Relaxed structures: GaAlAsSb

Biaxial strain was applied to GaAlAsSb in the (0001) plane. Positive strain is tensile. Indices refer to the conventional cell of the ordered crystal (R3m). The atoms and the rest of the lattice relaxed, so that the only stress is the imposed one.

GaAlAsSb (R3m), relaxed in PBE (VASP):
{"group": "R3m", "cell": {"a": 4.246, "c": 20.764}, "sites": [["Al", "3a", 0, 0, 0.9948], ["As", "3a", 0, 0, 0.8752], ["Ga", "3a", 0, 0, 0.5047], ["Sb", "3a", 0, 0, 0.3753]]}

GaAlAsSb (R3m), -2% biaxial strain in the (0001) plane, relaxed in PBE (VASP):
{"group": "R3m", "cell": {"a": 4.162, "c": 20.971}, "sites": [["Al", "3a", 0, 0, 0.9939], ["As", "3a", 0, 0, 0.8756], ["Ga", "3a", 0, 0, 0.5041], ["Sb", "3a", 0, 0, 0.3763]]}

GaAlAsSb (R3m), -1% biaxial strain in the (0001) plane, relaxed in PBE (VASP):
{"group": "R3m", "cell": {"a": 4.204, "c": 20.866}, "sites": [["Al", "3a", 0, 0, 0.0056], ["As", "3a", 0, 0, 0.1246], ["Ga", "3a", 0, 0, 0.4956], ["Sb", "3a", 0, 0, 0.6242]]}

GaAlAsSb (R3m), +1% biaxial strain in the (0001) plane, relaxed in PBE (VASP):
{"group": "R3m", "cell": {"a": 4.289, "c": 20.666}, "sites": [["Al", "3a", 0, 0, 0.9953], ["As", "3a", 0, 0, 0.8751], ["Ga", "3a", 0, 0, 0.5049], ["Sb", "3a", 0, 0, 0.3748]]}

GaAlAsSb (R3m), +2% biaxial strain in the (0001) plane, relaxed in PBE (VASP):
{"group": "R3m", "cell": {"a": 4.331, "c": 20.571}, "sites": [["Al", "3a", 0, 0, 0.9957], ["As", "3a", 0, 0, 0.8749], ["Ga", "3a", 0, 0, 0.5051], ["Sb", "3a", 0, 0, 0.3743]]}

GaAlAsSb (R3m), +2% biaxial strain in the (0001) plane, other dimensions held, relaxed in PBE (VASP):
{"group": "R3m", "cell": {"a": 4.331, "c": 20.764}, "sites": [["Al", "3a", 0, 0, 0.9955], ["As", "3a", 0, 0, 0.8752], ["Ga", "3a", 0, 0, 0.5049], ["Sb", "3a", 0, 0, 0.3745]]}
